Trigonal Pb4HgS3Se2 from first principles

Pb4HgS3Se2 was built from Pb4CdS3Se2 (R3m; itself made from PbS by substitution) by replacing Cd by Hg.

Our DFT code relaxed the cell in HSE06, with our DFT code's soft PAW datasets, plane waves to 420 eV, Gaussian smearing of 0.02 eV, and energies, forces and stresses corrected to twice the k-points along each axis by r2SCAN's change. A copy was also relaxed with r2SCAN (our DFT code) and the hybrid HSE03+SOC (our DFT code).

Computing times, on virtual CPUs of a shared AMD EPYC server
Method | k-points | One run
HSE06 (our DFT code) | 4×4×4 | 1.8 min on 2 CPUs
r2SCAN (our DFT code) | 7×7×7 | 2.6 min on 1 CPU
MS-B86bl (VASP) | 7×7×7 | not given
LAK (VASP) | 7×7×7 | not given
HSE03+SOC (our DFT code) | 4×4×4 | 2.4 min on 16 CPUs
One run is the wall time to compute the 10-atom cell from scratch, at fixed geometry with those k-points, plus any analysis of its bands, orbitals and charges, which differs between methods. Semilocal runs correct the energies, forces and stresses of HSE06 (our DFT code) and HSE03+SOC (our DFT code) for a coarse k-mesh, and a single run's time leaves them out.

A machine-learned potential finds that this structure, once disturbed, distorts and gains at least 29 meV per atom. The formation energy's elemental references include the S8 molecule. HSE03 is the screened hybrid HSE with about the range that was first printed for it, which is shorter than HSE06's. The HSE06 k-mesh is coarse, which can put its gap about 0.05 eV off.

The crystal is trigonal (R3m). Its primitive cell in POSCAR format:
Pb4HgS3Se2
1.0
-4.2269 0 0
2.1135 -3.6606 0
2.1135 1.2202 17.2074
S Se Hg Pb
3 2 1 4
Direct
0.8078 0.9039 0.7117
0.1969 0.0985 0.2954
0.3968 0.6984 0.0952
0.6131 0.3066 0.9197
0.0018 0.5009 0.5027
0.9988 0.9994 0.9982
0.2019 0.6009 0.8028
0.4015 0.2007 0.6022
0.5909 0.7955 0.3864
0.7905 0.3952 0.1857

Band gap (eV): HSE06 gives 1.09, r2SCAN gives 0.79, HSE03+SOC gives 0.92
Formation energy (eV/atom): HSE06 gives −0.469, r2SCAN gives −0.558
Volume per atom (Å³): HSE06 gives 26.63, r2SCAN gives 26.57, HSE03+SOC gives 27.04
Harmonic-mean hole mass (m_e): r2SCAN gives 0.45

In HSE06 the gap is direct. Local-orbital PBEsol in the program CP2K disagrees on the band gap, giving 0.36 eV. PBEsol in our DFT code disagrees on the band gap, giving 0.36 eV.

At 0 K, HSE06 finds it unstable, with imaginary vibration at the zone centre (down to 26i cm⁻¹), though PBEsol in our DFT code finds no imaginary vibration at the zone centre.